Relaxed structures: Ag2B2MnO6

In Ag2B2MnO6, one B atom in 8 was replaced by Al or Ge. All runs used one cell of 44 atoms, in which the atoms and the lattice relaxed.

Ag2B2MnO6 (R-3), spin-polarized, relaxed in r2SCAN (VASP):
{"group": "R-3", "cell": {"a": 4.821, "c": 17.216}, "sites": [["Ag", "6c", 0, 0, 0.1909], ["B", "6c", 0, 0, 0.3938], ["Mn", "3a", 0, 0, 0], ["O", "18f", 0.0213, 0.4171, 0.2689]]}

Ag2B2MnO6 (R-3), spin-polarized, relaxed in PBEsol (VASP):
{"group": "R-3", "cell": {"a": 4.802, "c": 17.046}, "sites": [["Ag", "6c", 0, 0, 0.1911], ["B", "6c", 0, 0, 0.3943], ["Mn", "3a", 0, 0, 0], ["O", "18f", 0.0203, 0.4131, 0.2685]]}

Al substituting for B in Ag2B2MnO6 (R-3), 1 in 8, spin-polarized, relaxed in r2SCAN (VASP):
44
Lattice="-4.8044 2.7299 5.8363 4.8338 2.7476 5.8017 -0.0296 5.607 -5.7579" pbc="T T T"
Ag -0.028 5.603 -2.46
O 0.925 3.897 -1.099
O -1.968 5.745 -1.08
B 2.396 6.967 -1.079
O 1.033 7.205 -1.11
B 0.083 2.819 -0.975
B -2.494 7.017 -0.936
Mn 2.378 4.242 0.081
Mn 0.06 8.336 0.118
Mn 4.763 8.295 0.103
O -1.039 1.152 1.15
O -0.89 4.494 1.092
O -3.46 5.307 1.111
O 1.348 5.398 1.116
B -0.016 5.573 1.068
O 4.277 6.811 1.119
O 1.588 8.641 1.138
O 1.929 2.882 1.178
O -0.49 6.851 1.188
O -3.473 8.554 1.241
Ag 0.085 2.728 2.514
Ag 2.407 6.94 2.566
Ag -2.418 7.014 2.553
Ag -2.404 4.141 3.083
Ag 2.442 4.154 3.322
Ag -0.014 8.298 3.358
O 3.313 2.422 4.649
O 0.503 4.17 4.702
O 3.551 5.749 4.7
O 0.83 6.53 4.715
O -1.933 8.397 4.712
O 0.986 9.956 4.745
B -0.009 5.436 4.842
O -1.679 2.572 4.94
O -4.107 4.287 4.963
O -1.407 5.533 4.961
Mn 2.419 6.916 5.785
Al -2.394 4.122 6.129
B 2.45 4.128 6.848
O 1.953 5.424 6.888
B 0.002 8.273 6.89
O -0.851 3.789 6.993
O -0.867 7.222 6.993
Ag -0.049 5.451 8.336

Al substituting for B in Ag2B2MnO6 (R-3), 1 in 8, spin-polarized, relaxed in PBEsol (VASP):
44
Lattice="-4.7901 2.7228 5.7699 4.8187 2.7405 5.735 -0.029 5.5899 -5.6907" pbc="T T T"
Ag -0.028 5.595 -2.421
O 0.915 3.898 -1.093
O -1.948 5.721 -1.076
B 2.389 6.946 -1.076
O 1.021 7.181 -1.101
B 0.078 2.811 -0.973
B -2.483 6.994 -0.932
Mn 2.368 4.23 0.083
Mn 0.061 8.312 0.122
Mn 4.75 8.27 0.104
O -1.024 1.158 1.146
O -0.885 4.469 1.086
O -3.44 5.301 1.101
O 1.351 5.394 1.11
B -0.017 5.557 1.066
O 4.249 6.793 1.109
O 1.589 8.603 1.133
O 1.916 2.881 1.184
O -0.503 6.835 1.187
O -3.465 8.519 1.245
Ag 0.081 2.726 2.477
Ag 2.402 6.92 2.535
Ag -2.416 6.989 2.517
Ag -2.395 4.133 3.045
Ag 2.441 4.136 3.292
Ag -0.022 8.27 3.331
O 3.305 2.423 4.587
O 0.515 4.157 4.643
O 3.526 5.725 4.635
O 0.828 6.526 4.652
O -1.921 8.368 4.651
O 0.975 9.918 4.683
B -0.007 5.424 4.78
O -1.673 2.572 4.878
O -4.09 4.273 4.899
O -1.409 5.515 4.899
Mn 2.411 6.897 5.717
Al -2.387 4.111 6.048
B 2.443 4.118 6.779
O 1.935 5.413 6.815
B 0.002 8.25 6.818
O -0.839 3.78 6.932
O -0.862 7.188 6.922
Ag -0.041 5.436 8.23

Ge substituting for B in Ag2B2MnO6 (R-3), 1 in 8, spin-polarized, relaxed in r2SCAN (VASP):
44
Lattice="-4.8646 2.6847 5.8545 4.8091 2.7347 5.732 0.0412 5.7368 -5.8227" pbc="T T T"
Ag 0.015 5.645 -2.49
O -1.98 5.984 -1.366
B 2.41 7.052 -1.161
O 1.048 7.296 -1.192
O 0.953 3.925 -1.148
B -2.505 7.189 -1.102
B 0.095 2.861 -0.998
Mn 2.403 4.336 0.008
Mn 0.103 8.414 0.038
Mn 4.754 8.404 -0.023
O -0.852 4.578 1.048
O 1.383 5.479 1.045
B 0.006 5.646 1.002
O 4.306 6.925 0.994
O -3.475 5.388 1.078
O -0.469 6.933 1.085
O 1.599 8.661 1.067
O -1.078 1.087 1.193
O 1.953 2.944 1.15
O -3.469 8.666 1.214
Ag 0.025 2.716 2.465
Ag 2.434 6.983 2.529
Ag -2.387 7.059 2.473
Ag -2.375 4.226 3.021
Ag 2.392 4.155 3.312
Ag 0.018 8.345 3.333
O 3.25 2.378 4.613
O 3.551 5.755 4.596
O -1.984 8.428 4.647
O 0.936 10.112 4.605
O 0.463 4.133 4.71
O 0.767 6.488 4.65
B -0.045 5.405 4.812
O -1.762 2.632 4.944
O -1.459 5.516 4.94
O -4.172 4.273 5.015
Mn 2.391 6.932 5.691
Ge -2.456 4.094 6.157
B -0.023 8.335 6.803
B 2.368 4.057 6.938
O -0.91 7.289 6.925
O -0.9 3.766 7.009
O 1.906 5.317 7.099
Ag -0.101 5.526 8.311

Ge substituting for B in Ag2B2MnO6 (R-3), 1 in 8, spin-polarized, relaxed in PBEsol (VASP):
44
Lattice="-4.9141 2.4985 5.7512 4.7842 2.552 5.5663 0.0788 5.8814 -5.9379" pbc="T T T"
Ag 0.036 5.579 -2.603
O -1.988 5.92 -1.56
B 2.406 6.997 -1.369
O 1.04 7.226 -1.396
B -2.522 7.139 -1.31
O 0.935 3.882 -1.249
B 0.075 2.822 -1.065
Mn 4.764 8.367 -0.295
Mn 0.1 8.381 -0.204
Mn 2.404 4.311 -0.137
B 0.01 5.639 0.819
O 4.321 6.914 0.765
O 1.61 8.65 0.779
O -0.849 4.573 0.862
O -3.477 5.376 0.903
O 1.393 5.479 0.867
O -0.461 6.939 0.899
O -3.481 8.642 0.99
O 1.95 2.966 1.054
O -1.07 1.104 1.193
Ag -2.435 7.015 2.194
Ag 2.381 6.951 2.257
Ag 0.033 2.657 2.392
Ag -2.302 4.22 2.854
Ag -0.039 8.114 3.091
Ag 2.414 3.928 3.166
O 0.888 9.866 4.238
O 3.498 5.525 4.354
O 0.722 6.266 4.42
O -2.034 8.178 4.356
O 3.207 2.177 4.501
O 0.42 3.905 4.519
B -0.091 5.188 4.599
O -1.514 5.3 4.723
O -1.808 2.422 4.84
O -4.25 4.047 4.877
Mn 2.358 6.721 5.394
Ge -2.499 3.89 6.005
B -0.059 8.13 6.484
O -0.941 7.084 6.638
B 2.349 3.892 6.758
O -0.922 3.622 6.854
O 1.886 5.167 6.892
Ag -0.083 5.373 8.058
